Computed properties of YLu2Cd3 (P-3m1)

This crystal was built from YCd (Pm-3m) by replacing 66.7% of the Y by Lu in an ordered pattern.

The geometry is from r2SCAN (VASP, 500 eV cutoff) under symmetry constraints. Single-point runs followed with all-electron LDA (FLEUR). Values from PBEsol (VASP) and the machine-learned potential PET-OMat-S follow a separate relaxation.

Computing times, on virtual CPUs of a shared Intel Xeon server
Method | k-points | One run
r2SCAN (VASP) | 8×8×6 | not given
r2SCAN (GPAW) | 8×8×6 | 3.2 min on 8 CPUs
PBEsol (VASP) | 8×8×6 | not given
LDA (FLEUR) | 8×8×6 | not given
PET-OMat-S | n/a | under 1 s on 1 CPU
One run is the wall time to compute the 6-atom cell from scratch, at fixed geometry with those k-points, plus any analysis of its bands, orbitals and charges, which differs between methods.

The density of states is a broadened average over interpolated bands, and can be 20% or more from the value at the Fermi level itself.

The crystal is trigonal (P-3m1). Its primitive cell in POSCAR format:
YLu2Cd3
1.0
3.6786 0 3.6786
0 3.6786 3.6786
-3.6786 -3.6786 3.6786
Lu Y Cd
2 1 3
Direct
0.3333 0.3333 0.841
0.6667 0.6667 0.159
0 0 0.5
0 0 0
0.3333 0.3333 0.334
0.6667 0.6667 0.666

Method | Formation energy (eV/atom) | Volume per atom (Å³) | Bulk modulus (GPa) | Density of states within 0.4 eV of E_F (states/eV per atom)
r2SCAN | −0.370 | 24.89 | n/a | 0.68
PBEsol | −0.330 | 24.09 | n/a | 0.83
PET-OMat-S | −0.324 | 25.30 | 58 | n/a
LDA | n/a | n/a | n/a | 0.85

It has no band gap in r2SCAN, and the states at the Fermi level are mainly Lu d and Y d.

At 0 K, PET-OMat-S finds no imaginary vibration in a supercell of 48 atoms.